Relaxed structures: Pt4Se7Te

In Pt4Se7Te, every Pt atom was replaced by Ti or Hf. Each began in the structure of Pt4Se7Te, and the atoms and the lattice relaxed within its symmetry.

Pt4Se7Te (P3m1), relaxed in r2SCAN+D3(BJ) (our DFT code):
{"group": "P3m1", "cell": {"a": 3.774, "c": 20.72}, "sites": [["Pt", "1b", "1/3", "2/3", 0.01], ["Pt", "1b", "1/3", "2/3", 0.2532], ["Pt", "1b", "1/3", "2/3", 0.497], ["Pt", "1b", "1/3", "2/3", 0.742], ["Se", "1a", 0, 0, 0.1918], ["Se", "1a", 0, 0, 0.4356], ["Se", "1a", 0, 0, 0.6804], ["Se", "1c", "2/3", "1/3", 0.0736], ["Se", "1c", "2/3", "1/3", 0.3146], ["Se", "1c", "2/3", "1/3", 0.5585], ["Se", "1c", "2/3", "1/3", 0.8035], ["Te", "1a", 0, 0, 0.9397]]}

Pt4Se7Te (P3m1), relaxed in rVV10 (our DFT code):
{"group": "P3m1", "cell": {"a": 3.867, "c": 20.663}, "sites": [["Pt", "1b", "1/3", "2/3", 0.0077], ["Pt", "1b", "1/3", "2/3", 0.2532], ["Pt", "1b", "1/3", "2/3", 0.4981], ["Pt", "1b", "1/3", "2/3", 0.7433], ["Se", "1a", 0, 0, 0.1904], ["Se", "1a", 0, 0, 0.4352], ["Se", "1a", 0, 0, 0.6801], ["Se", "1c", "2/3", "1/3", 0.0729], ["Se", "1c", "2/3", "1/3", 0.316], ["Se", "1c", "2/3", "1/3", 0.5609], ["Se", "1c", "2/3", "1/3", 0.8061], ["Te", "1a", 0, 0, 0.9362]]}

Pt4Se7Te (P3m1), relaxed in LDA (VASP) (doubtful: it relaxed to a cell whose proportions differ from the given one's by over 8%):
{"group": "P3m1", "cell": {"a": 3.785, "c": 19.198}, "sites": [["Pt", "1b", "1/3", "2/3", 0.0072], ["Pt", "1b", "1/3", "2/3", 0.2534], ["Pt", "1b", "1/3", "2/3", 0.4985], ["Pt", "1b", "1/3", "2/3", 0.7436], ["Se", "1a", 0, 0, 0.1885], ["Se", "1a", 0, 0, 0.4336], ["Se", "1a", 0, 0, 0.6782], ["Se", "1c", "2/3", "1/3", 0.0745], ["Se", "1c", "2/3", "1/3", 0.3182], ["Se", "1c", "2/3", "1/3", 0.5634], ["Se", "1c", "2/3", "1/3", 0.8083], ["Te", "1a", 0, 0, 0.9327]]}

Pt4Se7Te (P3m1), relaxed in HSE06+D3(BJ) (our DFT code):
{"group": "P3m1", "cell": {"a": 3.757, "c": 19.166}, "sites": [["Pt", "1b", "1/3", "2/3", 0.0069], ["Pt", "1b", "1/3", "2/3", 0.253], ["Pt", "1b", "1/3", "2/3", 0.4985], ["Pt", "1b", "1/3", "2/3", 0.7443], ["Se", "1a", 0, 0, 0.1881], ["Se", "1a", 0, 0, 0.4336], ["Se", "1a", 0, 0, 0.6789], ["Se", "1c", "2/3", "1/3", 0.074], ["Se", "1c", "2/3", "1/3", 0.3178], ["Se", "1c", "2/3", "1/3", 0.5634], ["Se", "1c", "2/3", "1/3", 0.809], ["Te", "1a", 0, 0, 0.9326]]}

Ti4Se7Te (P3m1), relaxed in rVV10 (our DFT code):
{"group": "P3m1", "cell": {"a": 3.6, "c": 24.767}, "sites": [["Se", "1a", 0, 0, 0.1909], ["Se", "1a", 0, 0, 0.4358], ["Se", "1a", 0, 0, 0.6807], ["Se", "1c", "2/3", "1/3", 0.0707], ["Se", "1c", "2/3", "1/3", 0.3155], ["Se", "1c", "2/3", "1/3", 0.5604], ["Se", "1c", "2/3", "1/3", 0.8054], ["Te", "1a", 0, 0, 0.9348], ["Ti", "1b", "1/3", "2/3", 0.0113], ["Ti", "1b", "1/3", "2/3", 0.2534], ["Ti", "1b", "1/3", "2/3", 0.4981], ["Ti", "1b", "1/3", "2/3", 0.743]]}

Ti4Se7Te (P3m1), relaxed in LDA (VASP):
{"group": "P3m1", "cell": {"a": 3.47, "c": 23.596}, "sites": [["Se", "1a", 0, 0, 0.1886], ["Se", "1a", 0, 0, 0.4337], ["Se", "1a", 0, 0, 0.6785], ["Se", "1c", "2/3", "1/3", 0.0727], ["Se", "1c", "2/3", "1/3", 0.3182], ["Se", "1c", "2/3", "1/3", 0.5633], ["Se", "1c", "2/3", "1/3", 0.8082], ["Te", "1a", 0, 0, 0.9314], ["Ti", "1b", "1/3", "2/3", 0.0102], ["Ti", "1b", "1/3", "2/3", 0.2535], ["Ti", "1b", "1/3", "2/3", 0.4985], ["Ti", "1b", "1/3", "2/3", 0.7433]]}

Ti4Se7Te (P3m1), relaxed in HSE06+D3(BJ) (our DFT code):
{"group": "P3m1", "cell": {"a": 3.492, "c": 23.581}, "sites": [["Se", "1a", 0, 0, 0.1886], ["Se", "1a", 0, 0, 0.4341], ["Se", "1a", 0, 0, 0.6798], ["Se", "1c", "2/3", "1/3", 0.0719], ["Se", "1c", "2/3", "1/3", 0.3171], ["Se", "1c", "2/3", "1/3", 0.5627], ["Se", "1c", "2/3", "1/3", 0.8084], ["Te", "1a", 0, 0, 0.932], ["Ti", "1b", "1/3", "2/3", 0.01], ["Ti", "1b", "1/3", "2/3", 0.253], ["Ti", "1b", "1/3", "2/3", 0.4985], ["Ti", "1b", "1/3", "2/3", 0.744]]}

Hf4Se7Te (P3m1), relaxed in r2SCAN+D3(BJ) (our DFT code):
{"group": "P3m1", "cell": {"a": 3.774, "c": 25.169}, "sites": [["Hf", "1b", "1/3", "2/3", 0.0089], ["Hf", "1b", "1/3", "2/3", 0.2527], ["Hf", "1b", "1/3", "2/3", 0.4986], ["Hf", "1b", "1/3", "2/3", 0.7445], ["Se", "1a", 0, 0, 0.1912], ["Se", "1a", 0, 0, 0.4372], ["Se", "1a", 0, 0, 0.6831], ["Se", "1c", "2/3", "1/3", 0.0686], ["Se", "1c", "2/3", "1/3", 0.3141], ["Se", "1c", "2/3", "1/3", 0.5601], ["Se", "1c", "2/3", "1/3", 0.8062], ["Te", "1a", 0, 0, 0.9347]]}

Hf4Se7Te (P3m1), relaxed in rVV10 (our DFT code):
{"group": "P3m1", "cell": {"a": 3.818, "c": 25.139}, "sites": [["Hf", "1b", "1/3", "2/3", 0.0091], ["Hf", "1b", "1/3", "2/3", 0.2529], ["Hf", "1b", "1/3", "2/3", 0.4986], ["Hf", "1b", "1/3", "2/3", 0.7444], ["Se", "1a", 0, 0, 0.19], ["Se", "1a", 0, 0, 0.4359], ["Se", "1a", 0, 0, 0.6817], ["Se", "1c", "2/3", "1/3", 0.0699], ["Se", "1c", "2/3", "1/3", 0.3156], ["Se", "1c", "2/3", "1/3", 0.5614], ["Se", "1c", "2/3", "1/3", 0.8073], ["Te", "1a", 0, 0, 0.9334]]}

Hf4Se7Te (P3m1), relaxed in LDA (VASP):
{"group": "P3m1", "cell": {"a": 3.679, "c": 24.356}, "sites": [["Hf", "1b", "1/3", "2/3", 0.0091], ["Hf", "1b", "1/3", "2/3", 0.253], ["Hf", "1b", "1/3", "2/3", 0.4987], ["Hf", "1b", "1/3", "2/3", 0.7444], ["Se", "1a", 0, 0, 0.1886], ["Se", "1a", 0, 0, 0.4344], ["Se", "1a", 0, 0, 0.6802], ["Se", "1c", "2/3", "1/3", 0.0715], ["Se", "1c", "2/3", "1/3", 0.3172], ["Se", "1c", "2/3", "1/3", 0.563], ["Se", "1c", "2/3", "1/3", 0.809], ["Te", "1a", 0, 0, 0.9309]]}

Hf4Se7Te (P3m1), relaxed in HSE06+D3(BJ) (our DFT code):
{"group": "P3m1", "cell": {"a": 3.723, "c": 24.217}, "sites": [["Hf", "1b", "1/3", "2/3", 0.0081], ["Hf", "1b", "1/3", "2/3", 0.2525], ["Hf", "1b", "1/3", "2/3", 0.4989], ["Hf", "1b", "1/3", "2/3", 0.7452], ["Se", "1a", 0, 0, 0.1879], ["Se", "1a", 0, 0, 0.4344], ["Se", "1a", 0, 0, 0.6808], ["Se", "1c", "2/3", "1/3", 0.0709], ["Se", "1c", "2/3", "1/3", 0.317], ["Se", "1c", "2/3", "1/3", 0.5634], ["Se", "1c", "2/3", "1/3", 0.8099], ["Te", "1a", 0, 0, 0.931]]}

Hf4Se7Te (P3m1), held on the lattice of Pt4Se7Te, relaxed in r2SCAN+D3(BJ) (our DFT code):
{"group": "P3m1", "cell": {"a": 3.774, "c": 20.731}, "sites": [["Hf", "1b", "1/3", "2/3", 0.0091], ["Hf", "1b", "1/3", "2/3", 0.2532], ["Hf", "1b", "1/3", "2/3", 0.4988], ["Hf", "1b", "1/3", "2/3", 0.744], ["Se", "1a", 0, 0, 0.1839], ["Se", "1a", 0, 0, 0.4298], ["Se", "1a", 0, 0, 0.6754], ["Se", "1c", "2/3", "1/3", 0.076], ["Se", "1c", "2/3", "1/3", 0.3222], ["Se", "1c", "2/3", "1/3", 0.5681], ["Se", "1c", "2/3", "1/3", 0.814], ["Te", "1a", 0, 0, 0.9255]]}

Hf4Se7Te (P3m1), held on the lattice of Pt4Se7Te, relaxed in rVV10 (our DFT code):
{"group": "P3m1", "cell": {"a": 3.867, "c": 20.649}, "sites": [["Hf", "1b", "1/3", "2/3", 0.0096], ["Hf", "1b", "1/3", "2/3", 0.2533], ["Hf", "1b", "1/3", "2/3", 0.4987], ["Hf", "1b", "1/3", "2/3", 0.7436], ["Se", "1a", 0, 0, 0.1841], ["Se", "1a", 0, 0, 0.4297], ["Se", "1a", 0, 0, 0.6751], ["Se", "1c", "2/3", "1/3", 0.0762], ["Se", "1c", "2/3", "1/3", 0.3223], ["Se", "1c", "2/3", "1/3", 0.568], ["Se", "1c", "2/3", "1/3", 0.8136], ["Te", "1a", 0, 0, 0.9256]]}

Hf4Se7Te (P3m1), held on the lattice of Pt4Se7Te, relaxed in LDA (VASP) (doubtful: it relaxed to a cell whose proportions differ from the given one's by over 8%):
{"group": "P3m1", "cell": {"a": 3.786, "c": 19.194}, "sites": [["Hf", "1b", "1/3", "2/3", 0.0106], ["Hf", "1b", "1/3", "2/3", 0.2535], ["Hf", "1b", "1/3", "2/3", 0.4987], ["Hf", "1b", "1/3", "2/3", 0.7429], ["Se", "1a", 0, 0, 0.1834], ["Se", "1a", 0, 0, 0.4285], ["Se", "1a", 0, 0, 0.6736], ["Se", "1c", "2/3", "1/3", 0.0777], ["Se", "1c", "2/3", "1/3", 0.3237], ["Se", "1c", "2/3", "1/3", 0.569], ["Se", "1c", "2/3", "1/3", 0.8145], ["Te", "1a", 0, 0, 0.9239]]}

Hf4Se7Te (P3m1), held on the lattice of Pt4Se7Te, relaxed in HSE06+D3(BJ) (our DFT code):
{"group": "P3m1", "cell": {"a": 3.757, "c": 19.152}, "sites": [["Hf", "1b", "1/3", "2/3", 0.0099], ["Hf", "1b", "1/3", "2/3", 0.2533], ["Hf", "1b", "1/3", "2/3", 0.4987], ["Hf", "1b", "1/3", "2/3", 0.7435], ["Se", "1a", 0, 0, 0.1823], ["Se", "1a", 0, 0, 0.4279], ["Se", "1a", 0, 0, 0.6734], ["Se", "1c", "2/3", "1/3", 0.0781], ["Se", "1c", "2/3", "1/3", 0.3241], ["Se", "1c", "2/3", "1/3", 0.5698], ["Se", "1c", "2/3", "1/3", 0.8155], ["Te", "1a", 0, 0, 0.9234]]}
